Relaxed structures: Ag4CuIn3

In Ag4CuIn3, every Ag atom was replaced by Co or Au. Each began in the structure of Ag4CuIn3, and the atoms and the lattice relaxed within its symmetry.

Ag4CuIn3 (P3m1), relaxed in SOGGA11 (VASP):
{"group": "P3m1", "cell": {"a": 3.196, "c": 18.522}, "sites": [["Ag", "1a", 0, 0, 0.0083], ["Ag", "1a", 0, 0, 0.747], ["Ag", "1b", "1/3", "2/3", 0.6232], ["Ag", "1c", "2/3", "1/3", 0.3609], ["Cu", "1a", 0, 0, 0.2523], ["In", "1a", 0, 0, 0.4926], ["In", "1b", "1/3", "2/3", 0.1392], ["In", "1c", "2/3", "1/3", 0.8766]]}

Co4CuIn3 (P3m1), spin-polarized, unstable to distortion according to a learned potential, relaxed in PBEsol (Quantum ESPRESSO):
{"group": "P3m1", "cell": {"a": 2.876, "c": 16.218}, "sites": [["Co", "1a", 0, 0, 0.7392], ["Co", "1a", 0, 0, 0.9984], ["Co", "1b", "1/3", "2/3", 0.6343], ["Co", "1c", "2/3", "1/3", 0.3716], ["Cu", "1a", 0, 0, 0.259], ["In", "1a", 0, 0, 0.5012], ["In", "1b", "1/3", "2/3", 0.1244], ["In", "1c", "2/3", "1/3", 0.8718]]}

Co4CuIn3 (P3m1), spin-polarized, unstable to distortion according to a learned potential, relaxed in SOGGA11 (VASP):
{"group": "P3m1", "cell": {"a": 3.007, "c": 16.709}, "sites": [["Co", "1a", 0, 0, 0.7385], ["Co", "1a", 0, 0, 0.9984], ["Co", "1b", "1/3", "2/3", 0.6355], ["Co", "1c", "2/3", "1/3", 0.3712], ["Cu", "1a", 0, 0, 0.2587], ["In", "1a", 0, 0, 0.5014], ["In", "1b", "1/3", "2/3", 0.1243], ["In", "1c", "2/3", "1/3", 0.8719]]}
